Zr6AuAg (I4/mmm)

The starting structure is a calculated one from the Alexandria database (agm005822711).

Our DFT code relaxed the cell in r2SCAN, with our DFT code's soft PAW datasets, plane waves to 500 eV, Gaussian smearing of 0.1 eV. That geometry also served for the hybrid HSE06 (our DFT code). A copy was also relaxed with PBEsol (our DFT code) and the machine-learned potential PET-OMat-S.

Computing times, on virtual CPUs of a shared AMD EPYC server
Method | k-points | One run
r2SCAN (our DFT code) | 9×9×9 | 81 s on 1 CPU
r2SCAN (VASP) | 9×9×9 | not given
PBEsol (our DFT code) | 9×9×9 | 55 s on 1 CPU
r2SCAN+D3(BJ) (our DFT code) | 9×9×9 | 73 s on 2 CPUs
HSE06 (our DFT code) | 9×9×9 | 1.8 min on 16 CPUs
PET-OMat-S | n/a | under 1 s on 1 CPU
One run is the wall time to compute the 8-atom cell from scratch, at fixed geometry with those k-points, plus any analysis of its bands, orbitals and charges, which differs between methods.

HSE06 tends to make a metal's bands too wide and its moments too large, so a GGA is often nearer to measurement. The density of states is a broadened average over interpolated bands, and can be 20% or more from the value at the Fermi level itself.

The crystal is tetragonal (I4/mmm). Its primitive cell in extended XYZ format, in Å:
8
Lattice="4.544 0 0 0 4.544 0 2.272 -2.272 8.3576" pbc="T T T"
Zr 4.544 0 4.159
Zr 2.272 2.272 4.198
Zr 4.544 2.272 1.97
Zr 2.272 0 6.388
Zr 2.272 0 1.97
Zr 4.544 2.272 6.388
Ag 0 0 0
Au 2.272 2.272 0

Formation energy (eV/atom): r2SCAN gives −0.202, PBEsol gives −0.214, PET-OMat-S gives −0.198
Volume per atom (Å³): r2SCAN gives 21.57, PBEsol gives 20.80, PET-OMat-S gives 21.67
Bulk modulus (GPa): PBEsol gives 115, PET-OMat-S gives 100
Density of states at E_F (states/eV per atom): r2SCAN gives 0.75, HSE06 gives 0.64, PBEsol gives 0.73
Shear modulus (GPa): PBEsol gives 45, PET-OMat-S gives 40
Debye temperature from elasticity (K): PBEsol gives 279, PET-OMat-S gives 263
Highest phonon at Γ (cm⁻¹): PBEsol gives 205, PET-OMat-S gives 205

It has no band gap in r2SCAN, and the states at the Fermi level are mainly Zr d. It has none in HSE06 either.

At 0 K, PBEsol finds no imaginary vibration at the zone centre.